Relaxed structures: Zn2In2S5

Sheets with different numbers of (0001) layers were taken from layered Zn2In2S5, stacked as in the bulk. Each sheet stands free in vacuum, and its atoms and in-plane lattice relaxed.

Zn2In2S5 (R3m), relaxed in rev-vdW-DF2 (VASP):
{"group": "R3m", "cell": {"a": 3.888, "c": 45.817}, "sites": [["In", "3a", 0, 0, 0.1028], ["In", "3a", 0, 0, 0.9248], ["S", "3a", 0, 0, 0.006], ["S", "3a", 0, 0, 0.4686], ["S", "3a", 0, 0, 0.6145], ["S", "3a", 0, 0, 0.7409], ["S", "3a", 0, 0, 0.8699], ["Zn", "3a", 0, 0, 0.5177], ["Zn", "3a", 0, 0, 0.6868]]}

A sheet of Zn2In2S5 (R3m), 1 layer, relaxed in rev-vdW-DF2 (VASP):
9
Lattice="3.8769 0 0 -1.9385 3.3575 0 0 0 25.6065" pbc="T T F"
S 0 2.238 6.395
In 0 0 7.538
S 0 0 10.023
Zn 0 2.238 10.942
S 0 2.238 13.163
In 1.938 1.119 14.701
S 0 0 15.984
Zn 0 0 18.576
S 1.938 1.119 19.129

A sheet of Zn2In2S5 (R3m), 2 layers, relaxed in rev-vdW-DF2 (VASP):
18
Lattice="3.878 0 0 -1.939 3.3585 0 0 0 40.878" pbc="T T F"
S 0 2.239 6.34
In 0 0 7.476
S 0 0 9.982
Zn 0 2.239 10.879
S 0 2.239 13.117
In 1.939 1.119 14.63
S 0 0 15.929
Zn 0 0 18.445
S 1.939 1.119 19.067
S 0 0 21.801
In 1.939 1.119 22.88
S 1.939 1.119 25.381
Zn 0 0 26.267
S 0 0 28.504
In 0 2.239 30.014
S 1.939 1.119 31.316
Zn 1.939 1.119 33.847
S 0 2.239 34.471
